Relaxed structures from a DFT study of Bi on Hf's site in HfO2 (Pca21)

They can include metastable forms and reference structures, such as a clean host or a free molecule. Learned potentials proposed many of the starting structures, and made any amorphous part.

A periodic cell (BiHf31O64, net moment 1 μB), relaxed in HSE06:
96
Lattice="10.4923 0 0 5.2462 -10.0601 0 5.2462 0 -10.1175" pbc="T T T"
Bi 10.651 -8.841 -10.077
Hf 13.302 -6.177 -10.116
Hf 15.902 -3.853 -10.116
O 14.525 -9.873 -8.854
O 11.881 -5.233 -8.861
O 9.251 -4.831 -8.858
O 14.513 -4.842 -8.856
O 11.881 -0.198 -8.856
O 19.708 -9.922 -8.817
O 17.129 -5.223 -8.846
O 6.679 -0.221 -8.81
O 16.443 -7.891 -8.305
O 8.586 -7.215 -8.327
O 13.821 -7.205 -8.31
O 5.938 -2.875 -8.296
O 11.191 -2.871 -8.317
O 8.571 -2.172 -8.301
O 13.813 -2.19 -8.3
O 11.217 -7.882 -8.178
Hf 12.973 -8.896 -7.557
Hf 18.173 -8.89 -7.585
Hf 10.295 -6.176 -7.572
Hf 15.561 -6.205 -7.585
Hf 7.689 -3.854 -7.588
Hf 12.93 -3.866 -7.586
Hf 5.074 -1.194 -7.566
Hf 10.32 -1.183 -7.593
O 9.08 -9.869 -6.317
O 14.34 -9.881 -6.319
O 6.457 -5.225 -6.325
O 11.699 -5.223 -6.319
O 9.075 -4.839 -6.324
O 14.323 -4.844 -6.33
O 6.46 -0.2 -6.309
O 11.703 -0.194 -6.332
O 7.161 -7.896 -5.773
O 9.783 -7.19 -5.768
O 15.031 -7.199 -5.777
O 7.155 -2.864 -5.781
O 12.404 -2.866 -5.777
O 4.534 -2.171 -5.771
O 9.784 -2.175 -5.781
O 12.428 -7.914 -5.736
Hf 10.657 -8.889 -5.063
Hf 15.904 -8.892 -5.055
Hf 8.036 -6.21 -5.055
Hf 13.28 -6.206 -5.051
Hf 5.412 -3.861 -5.065
Hf 8.036 -1.18 -5.056
Hf 13.276 -1.173 -5.059
Hf 10.655 -3.855 -5.05
O 9.27 -9.874 -3.798
O 14.516 -9.872 -3.806
O 6.645 -5.222 -3.806
O 11.894 -5.222 -3.793
O 9.268 -4.845 -3.799
O 14.512 -4.834 -3.809
O 6.643 -0.201 -3.793
O 11.889 -0.188 -3.816
O 8.569 -7.2 -3.252
O 5.94 -2.869 -3.254
O 8.569 -2.185 -3.266
O 5.942 -7.897 -3.236
O 11.179 -7.897 -3.246
O 13.817 -7.198 -3.246
O 11.184 -2.867 -3.243
O 3.313 -2.164 -3.245
Hf 5.077 -6.184 -2.563
Hf 7.706 -8.904 -2.547
Hf 12.926 -8.892 -2.539
Hf 10.317 -6.205 -2.532
Hf 7.69 -3.863 -2.538
Hf 12.935 -3.851 -2.526
Hf 5.071 -1.174 -2.531
Hf 10.303 -1.175 -2.525
O 14.241 -9.954 -1.319
O 9.092 -9.863 -1.268
O 6.464 -5.217 -1.282
O 11.702 -5.223 -1.267
O 3.833 -4.819 -1.279
O 9.086 -4.831 -1.273
O 1.275 -0.26 -1.309
O 6.429 -0.19 -1.264
O 7.23 -7.873 -0.744
O 12.425 -7.9 -0.716
O 9.804 -7.182 -0.715
O 4.53 -7.07 -0.726
O 1.922 -2.885 -0.697
O 7.15 -2.875 -0.732
O 4.539 -2.171 -0.72
O 9.784 -2.174 -0.712
Hf 10.656 -8.888 -0.001
Hf 13.249 -6.183 0
Hf 5.402 -3.872 -0.011
Hf 2.802 -1.18 -0.006
Hf 8.007 -1.196 -0.001

A periodic cell (BiHf31O64, net moment 1 μB), relaxed in DD-RSH-CAM:
96
Lattice="10.4923 0 0 5.2462 -10.0601 0 5.2462 0 -10.1175" pbc="T T T"
Hf 15.9 -8.885 -10.111
Bi 10.653 -8.835 -10.069
Hf 13.302 -6.181 -10.108
Hf 18.495 -6.188 -10.109
Hf 15.901 -3.85 -10.109
Hf 8.045 -1.184 -10.116
Hf 13.251 -1.199 -10.113
O 14.533 -9.884 -8.851
O 11.89 -5.221 -8.858
O 14.522 -4.854 -8.853
O 9.26 -4.842 -8.855
O 11.89 -0.186 -8.854
O 19.719 -9.929 -8.817
O 17.138 -5.212 -8.843
O 6.686 -0.206 -8.81
O 16.452 -7.881 -8.315
O 8.594 -7.223 -8.334
O 13.832 -7.214 -8.32
O 5.948 -2.865 -8.306
O 11.201 -2.861 -8.327
O 8.58 -2.181 -8.311
O 13.824 -2.199 -8.311
O 11.228 -7.872 -8.196
Hf 18.176 -8.886 -7.578
Hf 10.296 -6.179 -7.565
Hf 15.564 -6.208 -7.577
Hf 7.692 -3.85 -7.581
Hf 12.933 -3.861 -7.579
Hf 5.076 -1.198 -7.559
Hf 10.321 -1.188 -7.587
Hf 12.975 -8.892 -7.549
O 9.072 -9.88 -6.314
O 14.332 -9.892 -6.317
O 6.448 -5.213 -6.322
O 11.691 -5.211 -6.316
O 9.066 -4.851 -6.321
O 14.315 -4.856 -6.328
O 6.452 -0.188 -6.308
O 11.695 -0.183 -6.33
O 7.152 -7.887 -5.784
O 9.774 -7.2 -5.778
O 15.021 -7.209 -5.787
O 7.145 -2.855 -5.791
O 12.394 -2.856 -5.787
O 4.524 -2.181 -5.782
O 9.774 -2.184 -5.791
O 12.418 -7.904 -5.746
Hf 10.655 -8.886 -5.055
Hf 5.41 -3.857 -5.058
Hf 13.274 -1.177 -5.052
Hf 15.903 -8.889 -5.048
Hf 8.034 -6.214 -5.049
Hf 13.279 -6.209 -5.043
Hf 10.654 -3.85 -5.042
Hf 8.033 -1.184 -5.049
O 9.277 -9.884 -3.794
O 14.524 -9.884 -3.806
O 6.653 -5.212 -3.802
O 11.902 -5.21 -3.79
O 9.277 -4.857 -3.796
O 14.522 -4.846 -3.806
O 6.65 -0.19 -3.79
O 11.898 -0.177 -3.813
O 11.189 -7.888 -3.256
O 8.579 -7.209 -3.261
O 13.827 -7.208 -3.255
O 5.95 -2.86 -3.264
O 11.194 -2.857 -3.252
O 3.322 -2.174 -3.256
O 8.579 -2.195 -3.277
O 5.953 -7.886 -3.248
Hf 5.08 -6.188 -2.556
Hf 7.706 -8.9 -2.54
Hf 12.928 -8.89 -2.531
Hf 10.32 -6.209 -2.524
Hf 7.691 -3.859 -2.53
Hf 12.937 -3.847 -2.518
Hf 5.072 -1.179 -2.524
Hf 10.303 -1.179 -2.517
O 14.228 -9.97 -1.32
O 9.082 -9.874 -1.265
O 6.455 -5.206 -1.279
O 11.695 -5.213 -1.263
O 3.825 -4.831 -1.275
O 9.078 -4.843 -1.27
O 1.263 -0.246 -1.303
O 6.418 -0.178 -1.262
O 7.217 -7.864 -0.749
O 12.415 -7.89 -0.725
O 9.795 -7.192 -0.724
O 4.523 -7.086 -0.734
O 1.911 -2.875 -0.707
O 7.14 -2.865 -0.742
O 4.528 -2.18 -0.73
O 9.773 -2.186 -0.722
Hf 5.4 -3.867 -0.003

A periodic cell (BiHf31O64, charge +1), relaxed in HSE06:
96
Lattice="10.4923 0 0 5.2462 -10.0601 0 5.2462 0 -10.1175" pbc="T T T"
Bi 10.688 -8.875 -10.073
Hf 15.918 -8.886 -10.106
Hf 13.313 -6.173 -10.093
Hf 18.495 -6.197 -10.088
Hf 10.667 -3.877 -10.11
Hf 15.912 -3.844 -10.113
Hf 8.084 -1.202 -10.103
Hf 13.268 -1.199 -10.116
O 19.792 -9.887 -8.857
O 14.528 -4.84 -8.852
O 14.556 -9.883 -8.842
O 11.902 -5.215 -8.848
O 17.147 -5.206 -8.843
O 9.271 -4.836 -8.847
O 6.685 -0.178 -8.843
O 11.931 -0.171 -8.843
O 11.21 -7.874 -8.255
O 16.452 -7.867 -8.316
O 8.586 -7.21 -8.314
O 13.829 -7.204 -8.307
O 5.958 -2.853 -8.311
O 11.206 -2.848 -8.325
O 8.582 -2.169 -8.304
O 13.826 -2.163 -8.306
Hf 18.17 -8.864 -7.556
Hf 10.298 -6.17 -7.56
Hf 15.561 -6.197 -7.569
Hf 7.692 -3.849 -7.573
Hf 12.933 -3.848 -7.572
Hf 10.334 -1.18 -7.566
Hf 12.989 -8.883 -7.546
Hf 5.082 -1.206 -7.544
O 9.07 -9.883 -6.332
O 14.328 -9.882 -6.309
O 6.453 -5.211 -6.318
O 11.694 -5.204 -6.316
O 9.072 -4.845 -6.319
O 14.317 -4.846 -6.321
O 6.461 -0.185 -6.321
O 11.692 -0.173 -6.31
O 7.152 -7.879 -5.771
O 12.411 -7.882 -5.781
O 9.776 -7.204 -5.782
O 15.027 -7.211 -5.782
O 7.152 -2.849 -5.786
O 12.399 -2.844 -5.789
O 4.534 -2.18 -5.777
O 9.781 -2.183 -5.778
Hf 10.668 -8.883 -5.059
Hf 15.906 -8.885 -5.033
Hf 8.049 -6.205 -5.045
Hf 13.289 -6.202 -5.045
Hf 5.422 -3.858 -5.05
Hf 10.668 -3.854 -5.04
Hf 8.042 -1.18 -5.046
Hf 13.285 -1.175 -5.049
O 9.285 -9.874 -3.8
O 14.528 -9.886 -3.791
O 6.655 -5.222 -3.793
O 11.916 -5.213 -3.786
O 9.284 -4.851 -3.79
O 14.535 -4.846 -3.796
O 6.657 -0.185 -3.795
O 11.914 -0.191 -3.784
O 11.2 -7.879 -3.262
O 8.578 -7.208 -3.252
O 13.84 -7.214 -3.255
O 5.96 -2.859 -3.256
O 3.333 -2.182 -3.255
O 8.576 -2.186 -3.254
O 5.962 -7.891 -3.235
O 11.205 -2.859 -3.249
Hf 5.088 -6.192 -2.555
Hf 7.718 -8.896 -2.547
Hf 12.926 -8.879 -2.531
Hf 10.32 -6.204 -2.519
Hf 7.692 -3.865 -2.522
Hf 12.946 -3.859 -2.515
Hf 5.073 -1.179 -2.529
Hf 10.299 -1.194 -2.535
O 9.072 -9.893 -1.266
O 14.291 -9.89 -1.272
O 6.46 -5.224 -1.268
O 11.692 -5.211 -1.255
O 3.83 -4.89 -1.264
O 9.081 -4.841 -1.261
O 1.201 -0.187 -1.269
O 6.442 -0.189 -1.26
O 7.189 -7.889 -0.714
O 12.407 -7.878 -0.73
O 4.545 -7.178 -0.699
O 9.771 -7.214 -0.728
O 1.918 -2.854 -0.721
O 7.156 -2.868 -0.728
O 4.54 -2.2 -0.733
O 9.778 -2.174 -0.727

A periodic cell (BiHf31O64, charge -1), relaxed in HSE06:
96
Lattice="10.4923 0 0 5.2462 -10.0601 0 5.2462 0 -10.1175" pbc="T T T"
Hf 15.901 -8.883 -10.114
Bi 10.622 -8.813 -10.071
Hf 15.909 -3.851 -10.103
Hf 13.255 -1.202 -10.095
O 14.527 -9.881 -8.852
O 11.892 -5.228 -8.869
O 14.533 -4.867 -8.856
O 9.261 -4.844 -8.861
O 11.86 -0.205 -8.861
O 19.646 -9.988 -8.753
O 17.144 -5.22 -8.844
O 6.708 -0.258 -8.764
O 8.609 -7.245 -8.355
O 16.459 -7.891 -8.307
O 13.841 -7.229 -8.327
O 5.941 -2.878 -8.292
O 11.199 -2.87 -8.322
O 13.826 -2.255 -8.315
O 8.589 -2.2 -8.309
O 11.254 -7.855 -8.102
Hf 18.176 -8.913 -7.59
Hf 10.291 -6.19 -7.564
Hf 15.561 -6.216 -7.586
Hf 7.683 -3.852 -7.587
Hf 12.928 -3.88 -7.582
Hf 5.063 -1.195 -7.561
Hf 10.307 -1.191 -7.599
Hf 12.952 -8.903 -7.548
O 9.072 -9.872 -6.284
O 14.329 -9.898 -6.318
O 6.444 -5.22 -6.325
O 11.687 -5.221 -6.315
O 9.062 -4.851 -6.325
O 14.314 -4.862 -6.334
O 6.441 -0.195 -6.285
O 11.696 -0.192 -6.344
O 7.16 -7.887 -5.788
O 9.779 -7.196 -5.768
O 15.028 -7.212 -5.79
O 7.152 -2.855 -5.788
O 12.401 -2.862 -5.779
O 4.526 -2.187 -5.777
O 9.779 -2.188 -5.79
O 12.439 -7.922 -5.701
Hf 15.915 -8.894 -5.057
Hf 5.419 -3.858 -5.063
Hf 10.661 -8.885 -5.048
Hf 8.042 -6.217 -5.047
Hf 13.286 -6.214 -5.044
Hf 10.66 -3.851 -5.045
Hf 8.042 -1.184 -5.043
Hf 13.283 -1.178 -5.048
O 9.289 -9.886 -3.783
O 14.537 -9.879 -3.807
O 6.667 -5.2 -3.81
O 11.905 -5.211 -3.792
O 9.284 -4.852 -3.799
O 14.522 -4.838 -3.818
O 6.661 -0.194 -3.779
O 11.903 -0.163 -3.843
O 5.949 -7.876 -3.255
O 8.592 -7.213 -3.275
O 13.819 -7.204 -3.261
O 5.944 -2.852 -3.265
O 11.188 -2.851 -3.256
O 8.581 -2.203 -3.284
O 11.187 -7.889 -3.241
O 3.318 -2.166 -3.247
Hf 5.065 -6.175 -2.552
Hf 7.703 -8.902 -2.532
Hf 12.924 -8.891 -2.529
Hf 10.316 -6.206 -2.526
Hf 7.686 -3.855 -2.531
Hf 12.928 -3.836 -2.521
Hf 5.072 -1.17 -2.512
Hf 10.309 -1.173 -2.506
O 1.332 -0.317 -1.355
O 14.195 -10.015 -1.344
O 9.098 -9.847 -1.258
O 6.453 -5.187 -1.286
O 11.7 -5.212 -1.269
O 9.076 -4.836 -1.277
O 3.822 -4.743 -1.286
O 6.409 -0.17 -1.259
O 7.269 -7.822 -0.806
O 4.487 -6.99 -0.789
O 12.43 -7.895 -0.719
O 9.835 -7.169 -0.716
O 1.914 -2.886 -0.686
O 7.138 -2.855 -0.746
O 4.536 -2.152 -0.713
O 9.783 -2.189 -0.713
Hf 8.065 -6.188 -0.002
Hf 13.272 -6.169 -0.02
Hf 5.397 -3.859 -0.012
Hf 2.787 -1.166 -0.005

A periodic cell (BiHf31O64, atomic moments summing to 0.9 μB), relaxed in HSE06:
96
Lattice="10.4923 0 0 5.2462 -10.0601 0 5.2462 0 -10.1175" pbc="T T T"
Hf 15.905 -8.884 -10.112
Bi 10.661 -8.837 -10.068
Hf 13.31 -6.18 -10.109
Hf 18.498 -6.184 -10.113
Hf 15.906 -3.847 -10.11
Hf 13.254 -1.205 -10.111
O 14.536 -9.882 -8.852
O 11.892 -5.224 -8.861
O 14.524 -4.851 -8.856
O 9.259 -4.838 -8.856
O 11.889 -0.191 -8.856
O 19.708 -9.941 -8.808
O 17.139 -5.214 -8.845
O 6.693 -0.22 -8.802
O 16.451 -7.88 -8.312
O 8.593 -7.227 -8.336
O 13.83 -7.216 -8.317
O 5.944 -2.865 -8.304
O 11.197 -2.861 -8.326
O 8.579 -2.183 -8.31
O 13.819 -2.206 -8.307
O 11.23 -7.865 -8.166
Hf 18.169 -8.889 -7.579
Hf 10.288 -6.178 -7.563
Hf 15.556 -6.208 -7.579
Hf 12.925 -3.864 -7.578
Hf 7.682 -3.849 -7.581
Hf 5.069 -1.203 -7.555
Hf 10.316 -1.187 -7.587
Hf 12.969 -8.892 -7.548
O 9.068 -9.878 -6.312
O 14.328 -9.891 -6.317
O 6.445 -5.217 -6.324
O 11.687 -5.214 -6.317
O 14.312 -4.854 -6.33
O 9.062 -4.847 -6.323
O 6.449 -0.193 -6.305
O 11.692 -0.185 -6.332
O 7.154 -7.885 -5.782
O 9.776 -7.201 -5.774
O 15.026 -7.211 -5.786
O 7.15 -2.853 -5.789
O 12.396 -2.855 -5.785
O 4.526 -2.183 -5.777
O 9.777 -2.186 -5.789
O 12.424 -7.905 -5.739
Hf 10.663 -8.885 -5.056
Hf 5.418 -3.856 -5.061
Hf 13.279 -1.178 -5.053
Hf 15.909 -8.89 -5.049
Hf 8.042 -6.214 -5.05
Hf 13.286 -6.209 -5.046
Hf 10.66 -3.851 -5.043
Hf 8.04 -1.184 -5.047
O 9.281 -9.881 -3.795
O 14.528 -9.881 -3.804
O 6.656 -5.214 -3.805
O 11.906 -5.214 -3.791
O 9.278 -4.853 -3.798
O 14.524 -4.841 -3.81
O 6.653 -0.192 -3.79
O 11.902 -0.178 -3.818
O 11.186 -7.886 -3.253
O 8.578 -7.211 -3.262
O 13.824 -7.209 -3.256
O 5.946 -2.858 -3.262
O 11.19 -2.856 -3.252
O 3.319 -2.172 -3.252
O 8.574 -2.197 -3.274
O 5.949 -7.886 -3.244
Hf 5.073 -6.183 -2.561
Hf 7.704 -8.901 -2.543
Hf 12.919 -8.889 -2.535
Hf 10.312 -6.207 -2.527
Hf 7.684 -3.858 -2.531
Hf 12.93 -3.845 -2.522
Hf 5.068 -1.177 -2.524
Hf 10.296 -1.184 -2.522
O 14.225 -9.968 -1.32
O 9.082 -9.871 -1.266
O 6.453 -5.206 -1.282
O 11.692 -5.214 -1.264
O 3.82 -4.82 -1.279
O 9.075 -4.838 -1.272
O 1.269 -0.26 -1.313
O 6.416 -0.18 -1.261
O 7.236 -7.856 -0.761
O 12.42 -7.89 -0.724
O 9.802 -7.19 -0.723
O 4.516 -7.063 -0.742
O 1.915 -2.875 -0.705
O 7.142 -2.865 -0.739
O 4.532 -2.18 -0.726
O 9.777 -2.184 -0.719
Hf 5.405 -3.87 -0.006
Hf 2.807 -1.183 -0.001

A periodic cell (BiHf31O64, charge +1), relaxed in DD-RSH-CAM:
96
Lattice="10.4923 0 0 5.2462 -10.0601 0 5.2462 0 -10.1175" pbc="T T T"
Bi 10.697 -8.871 -10.068
Hf 15.918 -8.881 -10.096
Hf 13.314 -6.178 -10.083
Hf 18.496 -6.201 -10.08
Hf 10.668 -3.871 -10.101
Hf 15.911 -3.84 -10.104
Hf 8.085 -1.209 -10.093
Hf 13.267 -1.2 -10.112
O 19.823 -9.896 -8.868
O 14.552 -4.86 -8.852
O 14.58 -9.902 -8.839
O 11.926 -5.196 -8.848
O 17.17 -5.192 -8.84
O 9.295 -4.856 -8.846
O 6.713 -0.16 -8.843
O 11.957 -0.155 -8.842
O 11.218 -7.861 -8.273
O 16.456 -7.858 -8.32
O 8.588 -7.218 -8.32
O 13.835 -7.218 -8.314
O 5.966 -2.842 -8.318
O 11.215 -2.836 -8.333
O 8.592 -2.186 -8.312
O 13.834 -2.176 -8.318
Hf 10.299 -6.175 -7.551
Hf 15.56 -6.202 -7.559
Hf 7.694 -3.847 -7.565
Hf 12.935 -3.844 -7.564
Hf 10.336 -1.186 -7.555
Hf 12.99 -8.879 -7.535
Hf 18.171 -8.858 -7.548
Hf 5.083 -1.211 -7.538
O 9.049 -9.901 -6.337
O 14.306 -9.899 -6.308
O 6.431 -5.195 -6.316
O 11.671 -5.188 -6.315
O 9.05 -4.864 -6.318
O 14.295 -4.864 -6.321
O 6.437 -0.168 -6.321
O 11.67 -0.157 -6.308
O 7.147 -7.868 -5.777
O 12.404 -7.871 -5.788
O 9.769 -7.218 -5.791
O 15.021 -7.223 -5.788
O 7.146 -2.838 -5.795
O 12.395 -2.833 -5.797
O 4.529 -2.19 -5.787
O 9.775 -2.195 -5.784
Hf 10.668 -8.878 -5.05
Hf 15.906 -8.881 -5.024
Hf 8.049 -6.21 -5.036
Hf 13.288 -6.206 -5.036
Hf 5.421 -3.853 -5.043
Hf 10.669 -3.849 -5.03
Hf 8.041 -1.183 -5.039
Hf 13.283 -1.178 -5.042
O 9.304 -9.889 -3.801
O 14.549 -9.902 -3.793
O 6.675 -5.206 -3.791
O 11.939 -5.195 -3.783
O 9.306 -4.867 -3.789
O 14.559 -4.863 -3.797
O 6.678 -0.169 -3.794
O 11.936 -0.173 -3.782
O 11.207 -7.867 -3.27
O 8.587 -7.22 -3.259
O 13.846 -7.223 -3.262
O 5.965 -2.846 -3.264
O 11.209 -2.846 -3.255
O 3.338 -2.193 -3.264
O 8.58 -2.198 -3.265
O 5.971 -7.875 -3.246
Hf 7.718 -8.89 -2.542
Hf 12.928 -8.875 -2.521
Hf 5.089 -6.194 -2.549
Hf 10.322 -6.208 -2.51
Hf 7.692 -3.861 -2.514
Hf 12.945 -3.853 -2.506
Hf 5.07 -1.182 -2.522
Hf 10.292 -1.198 -2.528
O 9.044 -9.908 -1.266
O 14.258 -9.915 -1.28
O 6.436 -5.205 -1.267
O 11.672 -5.193 -1.25
O 3.808 -4.906 -1.264
O 9.058 -4.859 -1.26
O 1.168 -0.164 -1.268
O 6.413 -0.171 -1.259
O 7.182 -7.874 -0.723
O 12.399 -7.865 -0.736
O 4.537 -7.208 -0.709
O 9.77 -7.223 -0.734
O 7.147 -2.853 -0.739
O 1.911 -2.841 -0.727
O 4.533 -2.21 -0.74
O 9.769 -2.19 -0.736

A periodic cell (BiHf31O64, charge -1), relaxed in DD-RSH-CAM:
96
Lattice="10.4923 0 0 5.2462 -10.0601 0 5.2462 0 -10.1175" pbc="T T T"
Hf 15.898 -8.882 -10.104
Bi 10.621 -8.804 -10.064
Hf 13.313 -6.192 -10.113
Hf 15.913 -3.851 -10.089
Hf 8.032 -1.168 -10.116
Hf 13.251 -1.214 -10.082
O 11.915 -5.209 -8.873
O 9.284 -4.86 -8.864
O 14.557 -4.884 -8.858
O 11.879 -0.189 -8.862
O 14.544 -9.893 -8.849
O 17.169 -5.2 -8.84
O 6.724 -0.236 -8.761
O 19.655 -10.01 -8.738
O 8.618 -7.258 -8.372
O 16.465 -7.879 -8.314
O 13.847 -7.237 -8.337
O 5.949 -2.858 -8.298
O 11.203 -2.851 -8.332
O 13.833 -2.273 -8.318
O 8.59 -2.206 -8.315
O 11.263 -7.839 -8.118
Hf 18.177 -8.912 -7.585
Hf 10.29 -6.19 -7.554
Hf 15.566 -6.222 -7.578
Hf 12.923 -3.878 -7.574
Hf 7.686 -3.847 -7.578
Hf 10.305 -1.19 -7.592
Hf 12.956 -8.892 -7.538
Hf 5.064 -1.198 -7.542
O 11.674 -0.172 -6.351
O 9.05 -9.885 -6.269
O 14.305 -9.909 -6.313
O 6.42 -5.199 -6.325
O 11.66 -5.2 -6.312
O 9.037 -4.868 -6.324
O 14.289 -4.876 -6.339
O 6.419 -0.173 -6.277
O 7.156 -7.872 -5.8
O 9.774 -7.21 -5.777
O 15.022 -7.223 -5.8
O 7.147 -2.839 -5.795
O 12.395 -2.848 -5.785
O 4.522 -2.196 -5.777
O 9.775 -2.197 -5.797
O 12.423 -7.9 -5.718
Hf 15.917 -8.89 -5.053
Hf 5.421 -3.856 -5.056
Hf 10.659 -8.879 -5.032
Hf 8.042 -6.224 -5.042
Hf 13.286 -6.216 -5.039
Hf 10.658 -3.845 -5.035
Hf 8.042 -1.183 -5.034
Hf 13.282 -1.181 -5.037
O 11.929 -0.145 -3.852
O 9.312 -9.902 -3.771
O 14.563 -9.898 -3.804
O 6.69 -5.187 -3.815
O 11.928 -5.195 -3.789
O 9.308 -4.869 -3.799
O 14.546 -4.857 -3.824
O 6.684 -0.177 -3.772
O 5.96 -7.869 -3.269
O 8.602 -7.226 -3.287
O 13.825 -7.219 -3.276
O 5.949 -2.842 -3.272
O 11.192 -2.841 -3.26
O 8.583 -2.217 -3.296
O 11.197 -7.877 -3.244
O 3.325 -2.178 -3.25
Hf 5.069 -6.184 -2.555
Hf 7.71 -8.902 -2.53
Hf 12.927 -8.887 -2.517
Hf 10.32 -6.211 -2.519
Hf 7.686 -3.856 -2.527
Hf 12.927 -3.831 -2.511
Hf 5.076 -1.175 -2.499
Hf 10.308 -1.182 -2.497
O 1.325 -0.318 -1.358
O 14.176 -10.041 -1.343
O 9.079 -9.863 -1.25
O 6.426 -5.172 -1.296
O 11.682 -5.201 -1.264
O 9.055 -4.857 -1.278
O 3.802 -4.753 -1.287
O 6.389 -0.155 -1.257
O 7.252 -7.805 -0.825
O 4.464 -7.006 -0.819
O 7.132 -2.846 -0.756
O 12.423 -7.886 -0.724
O 9.824 -7.188 -0.725
O 1.906 -2.872 -0.693
O 4.529 -2.167 -0.719
O 9.778 -2.204 -0.715
Hf 13.273 -6.172 -0.017
Hf 5.396 -3.858 -0.006

A periodic cell (BiHf31O64, atomic moments summing to 0.9 μB), relaxed in DD-RSH-CAM:
96
Lattice="10.4923 0 0 5.2462 -10.0601 0 5.2462 0 -10.1175" pbc="T T T"
Hf 15.904 -8.882 -10.103
Bi 10.667 -8.838 -10.059
Hf 13.311 -6.187 -10.103
Hf 18.496 -6.185 -10.105
Hf 15.907 -3.845 -10.1
Hf 8.05 -1.183 -10.107
Hf 13.255 -1.209 -10.103
O 11.916 -5.204 -8.865
O 9.283 -4.856 -8.858
O 14.547 -4.869 -8.858
O 11.914 -0.174 -8.855
O 19.731 -9.954 -8.802
O 14.559 -9.897 -8.85
O 17.164 -5.197 -8.842
O 6.717 -0.2 -8.795
O 16.457 -7.869 -8.318
O 8.597 -7.237 -8.346
O 13.836 -7.227 -8.324
O 5.952 -2.851 -8.31
O 11.204 -2.846 -8.337
O 8.586 -2.195 -8.317
O 13.826 -2.216 -8.312
O 11.237 -7.85 -8.178
Hf 18.17 -8.885 -7.571
Hf 10.289 -6.18 -7.553
Hf 15.555 -6.212 -7.572
Hf 12.925 -3.859 -7.571
Hf 7.684 -3.845 -7.573
Hf 10.315 -1.188 -7.579
Hf 12.967 -8.886 -7.538
Hf 5.071 -1.206 -7.542
O 9.045 -9.893 -6.308
O 14.302 -9.905 -6.316
O 6.421 -5.2 -6.324
O 11.663 -5.195 -6.317
O 9.039 -4.864 -6.324
O 14.288 -4.87 -6.332
O 6.426 -0.174 -6.299
O 11.669 -0.167 -6.333
O 7.149 -7.873 -5.79
O 9.77 -7.214 -5.782
O 15.019 -7.224 -5.794
O 7.144 -2.841 -5.797
O 12.39 -2.842 -5.792
O 4.522 -2.194 -5.783
O 9.772 -2.197 -5.797
O 12.416 -7.889 -5.746
Hf 5.418 -3.853 -5.053
Hf 10.663 -8.881 -5.045
Hf 15.909 -8.888 -5.043
Hf 8.044 -6.217 -5.042
Hf 13.286 -6.211 -5.038
Hf 10.66 -3.847 -5.033
Hf 8.039 -1.186 -5.039
Hf 13.28 -1.182 -5.044
O 9.304 -9.898 -3.793
O 14.553 -9.899 -3.807
O 6.679 -5.199 -3.808
O 11.929 -5.198 -3.79
O 9.303 -4.87 -3.798
O 14.548 -4.858 -3.814
O 6.677 -0.176 -3.788
O 11.927 -0.161 -3.822
O 5.958 -7.874 -3.256
O 11.195 -7.873 -3.259
O 8.587 -7.224 -3.272
O 13.831 -7.223 -3.265
O 5.951 -2.846 -3.27
O 11.195 -2.845 -3.258
O 3.324 -2.186 -3.258
O 8.578 -2.211 -3.286
Hf 5.076 -6.185 -2.56
Hf 7.708 -8.898 -2.538
Hf 12.919 -8.889 -2.525
Hf 10.313 -6.211 -2.517
Hf 7.684 -3.857 -2.524
Hf 12.929 -3.843 -2.512
Hf 5.067 -1.181 -2.515
Hf 10.292 -1.191 -2.515
O 14.199 -9.993 -1.328
O 9.057 -9.889 -1.265
O 6.427 -5.19 -1.286
O 11.669 -5.198 -1.261
O 9.05 -4.857 -1.272
O 3.796 -4.841 -1.281
O 1.245 -0.245 -1.318
O 6.39 -0.165 -1.259
O 7.227 -7.844 -0.776
O 4.507 -7.076 -0.756
O 12.414 -7.878 -0.731
O 9.798 -7.206 -0.731
O 1.908 -2.86 -0.711
O 7.135 -2.851 -0.75
O 4.522 -2.191 -0.733
O 9.77 -2.199 -0.725
Hf 5.404 -3.866 -0.001
